Relaxed structures: MgSiP2

In MgSiP2, a fraction x of the Mg atoms was replaced by Zn. Every composition used one cell of 8 atoms with 2 of these sites, and the atoms and the lattice relaxed.

MgSiP2 (Cm), relaxed in HSE06 (our DFT code):
{"group": "Cm", "cell": {"a": 12.697, "b": 3.773, "c": 7.041, "beta": 97.76}, "sites": [["Mg", "2a", 0.0036, 0, 0.9986], ["Mg", "2a", 0.2469, 0, 0.7538], ["P", "2a", 0.17, 0.5, 0.5439], ["P", "2a", 0.2038, 0, 0.0999], ["P", "2a", 0.4296, 0.5, 0.3296], ["P", "2a", 0.4427, 0, 0.7898], ["Si", "2a", 0.2476, 0.5, 0.2772], ["Si", "2a", 0.4922, 0, 0.5071]]}

MgSiP2 (Cm), relaxed in LDA (GPAW):
{"group": "Cm", "cell": {"a": 12.598, "b": 3.744, "c": 6.98, "beta": 97.76}, "sites": [["Mg", "2a", 0.0037, 0, 0.9995], ["Mg", "2a", 0.2467, 0, 0.7542], ["P", "2a", 0.1705, 0.5, 0.5453], ["P", "2a", 0.2034, 0, 0.0982], ["P", "2a", 0.43, 0.5, 0.3277], ["P", "2a", 0.4423, 0, 0.7911], ["Si", "2a", 0.2477, 0.5, 0.277], ["Si", "2a", 0.4922, 0, 0.5069]]}

MgSiP2 (Cm), relaxed in r2SCAN+rVV10 (our DFT code):
{"group": "Cm", "cell": {"a": 12.684, "b": 3.77, "c": 7.03, "beta": 97.77}, "sites": [["Mg", "2a", 0.0033, 0, 0.9994], ["Mg", "2a", 0.2469, 0, 0.7539], ["P", "2a", 0.1703, 0.5, 0.544], ["P", "2a", 0.2035, 0, 0.099], ["P", "2a", 0.4297, 0.5, 0.3291], ["P", "2a", 0.4428, 0, 0.7902], ["Si", "2a", 0.2476, 0.5, 0.2768], ["Si", "2a", 0.4924, 0, 0.5075]]}

MgSiP2 (Cm), relaxed in TM (VASP):
{"group": "Cm", "cell": {"a": 12.643, "b": 3.751, "c": 7.018, "beta": 97.7}, "sites": [["Mg", "2a", 0.0039, 0, 0.9996], ["Mg", "2a", 0.2466, 0, 0.7543], ["P", "2a", 0.1699, 0.5, 0.5444], ["P", "2a", 0.2041, 0, 0.0996], ["P", "2a", 0.4298, 0.5, 0.328], ["P", "2a", 0.4426, 0, 0.7896], ["Si", "2a", 0.2477, 0.5, 0.2781], ["Si", "2a", 0.4919, 0, 0.5062]]}

MgSiP2 (Cm), relaxed in vdW-DF2 (SIESTA):
{"group": "Cm", "cell": {"a": 13.04, "b": 3.898, "c": 7.113, "beta": 98.14}, "sites": [["Mg", "2a", 0.0033, 0, 0.9977], ["Mg", "2a", 0.2483, 0, 0.7514], ["P", "2a", 0.1718, 0.5, 0.5485], ["P", "2a", 0.2008, 0, 0.0944], ["P", "2a", 0.43, 0.5, 0.3272], ["P", "2a", 0.442, 0, 0.7954], ["Si", "2a", 0.2471, 0.5, 0.275], ["Si", "2a", 0.4932, 0, 0.5103]]}

MgZnSi2P4 (Cm), relaxed in PBEsol (our DFT code):
{"group": "Cm", "cell": {"a": 12.603, "b": 3.752, "c": 6.778, "beta": 98.72}, "sites": [["Mg", "2a", 0.2514, 0, 0.7563], ["P", "2a", 0.1714, 0.5, 0.5468], ["P", "2a", 0.1925, 0, 0.0911], ["P", "2a", 0.43, 0.5, 0.3176], ["P", "2a", 0.4491, 0, 0.8108], ["Si", "2a", 0.2453, 0.5, 0.2703], ["Si", "2a", 0.4928, 0, 0.508], ["Zn", "2a", 0.0041, 0, 0.999]]}

MgZnSi2P4 (Cm), relaxed in r2SCAN (our DFT code):
{"group": "Cm", "cell": {"a": 12.633, "b": 3.763, "c": 6.806, "beta": 98.73}, "sites": [["Mg", "2a", 0.2509, 0, 0.7566], ["P", "2a", 0.1716, 0.5, 0.5465], ["P", "2a", 0.1933, 0, 0.0922], ["P", "2a", 0.4298, 0.5, 0.3195], ["P", "2a", 0.4483, 0, 0.8086], ["Si", "2a", 0.2453, 0.5, 0.2707], ["Si", "2a", 0.4932, 0, 0.5086], ["Zn", "2a", 0.0041, 0, 0.9971]]}

MgZnSi2P4 (Cm), relaxed in LDA (GPAW):
{"group": "Cm", "cell": {"a": 12.523, "b": 3.729, "c": 6.713, "beta": 98.81}, "sites": [["Mg", "2a", 0.2519, 0, 0.7564], ["P", "2a", 0.172, 0.5, 0.5479], ["P", "2a", 0.1914, 0, 0.0893], ["P", "2a", 0.4302, 0.5, 0.3165], ["P", "2a", 0.4492, 0, 0.8127], ["Si", "2a", 0.2452, 0.5, 0.2691], ["Si", "2a", 0.4931, 0, 0.5083], ["Zn", "2a", 0.0036, 0, 0.9997]]}

MgZnSi2P4 (Cm), relaxed in r2SCAN+rVV10 (our DFT code):
{"group": "Cm", "cell": {"a": 12.606, "b": 3.753, "c": 6.788, "beta": 98.71}, "sites": [["Mg", "2a", 0.251, 0, 0.7567], ["P", "2a", 0.1717, 0.5, 0.5467], ["P", "2a", 0.1931, 0, 0.0918], ["P", "2a", 0.4299, 0.5, 0.3189], ["P", "2a", 0.4484, 0, 0.809], ["Si", "2a", 0.2453, 0.5, 0.2704], ["Si", "2a", 0.4932, 0, 0.5084], ["Zn", "2a", 0.0039, 0, 0.9979]]}

MgZnSi2P4 (Cm), relaxed in vdW-DF2 (SIESTA):
{"group": "Cm", "cell": {"a": 12.963, "b": 3.879, "c": 6.953, "beta": 98.85}, "sites": [["Mg", "2a", 0.2501, 0, 0.7546], ["P", "2a", 0.1729, 0.5, 0.5506], ["P", "2a", 0.1942, 0, 0.09], ["P", "2a", 0.4303, 0.5, 0.3205], ["P", "2a", 0.4454, 0, 0.8083], ["Si", "2a", 0.2454, 0.5, 0.2716], ["Si", "2a", 0.494, 0, 0.5104], ["Zn", "2a", 0.0041, 0, 0.9939]]}

ZnSiP2 (Cm), relaxed in HSE06 (our DFT code):
{"group": "Cm", "cell": {"a": 12.483, "b": 3.747, "c": 6.634, "beta": 99.01}, "sites": [["P", "2a", 0.1768, 0.5, 0.56], ["P", "2a", 0.1949, 0, 0.0817], ["P", "2a", 0.4321, 0.5, 0.3214], ["P", "2a", 0.4391, 0, 0.8087], ["Si", "2a", 0.2465, 0.5, 0.2689], ["Si", "2a", 0.4947, 0, 0.5121], ["Zn", "2a", 0.0024, 0, 0.9958], ["Zn", "2a", 0.2499, 0, 0.7513]]}

ZnSiP2 (Cm), relaxed in PBEsol (our DFT code):
{"group": "Cm", "cell": {"a": 12.413, "b": 3.734, "c": 6.559, "beta": 99.2}, "sites": [["P", "2a", 0.1785, 0.5, 0.5634], ["P", "2a", 0.1932, 0, 0.0766], ["P", "2a", 0.433, 0.5, 0.3189], ["P", "2a", 0.4384, 0, 0.8131], ["Si", "2a", 0.2464, 0.5, 0.267], ["Si", "2a", 0.4951, 0, 0.5134], ["Zn", "2a", 0.002, 0, 0.9973], ["Zn", "2a", 0.25, 0, 0.7502]]}

ZnSiP2 (Cm), relaxed in r2SCAN (our DFT code):
{"group": "Cm", "cell": {"a": 12.453, "b": 3.743, "c": 6.596, "beta": 99.13}, "sites": [["P", "2a", 0.178, 0.5, 0.5619], ["P", "2a", 0.1936, 0, 0.0787], ["P", "2a", 0.4326, 0.5, 0.3202], ["P", "2a", 0.4388, 0, 0.8109], ["Si", "2a", 0.2464, 0.5, 0.2674], ["Si", "2a", 0.4952, 0, 0.5131], ["Zn", "2a", 0.0018, 0, 0.9964], ["Zn", "2a", 0.2501, 0, 0.7512]]}

ZnSiP2 (Cm), relaxed in vdW-DF2 (SIESTA):
{"group": "Cm", "cell": {"a": 12.827, "b": 3.859, "c": 6.796, "beta": 99.14}, "sites": [["P", "2a", 0.1775, 0.5, 0.5614], ["P", "2a", 0.1939, 0, 0.0799], ["P", "2a", 0.4322, 0.5, 0.3212], ["P", "2a", 0.439, 0, 0.8102], ["Si", "2a", 0.2464, 0.5, 0.2686], ["Si", "2a", 0.4951, 0, 0.5136], ["Zn", "2a", 0.0019, 0, 0.9946], ["Zn", "2a", 0.2504, 0, 0.7504]]}
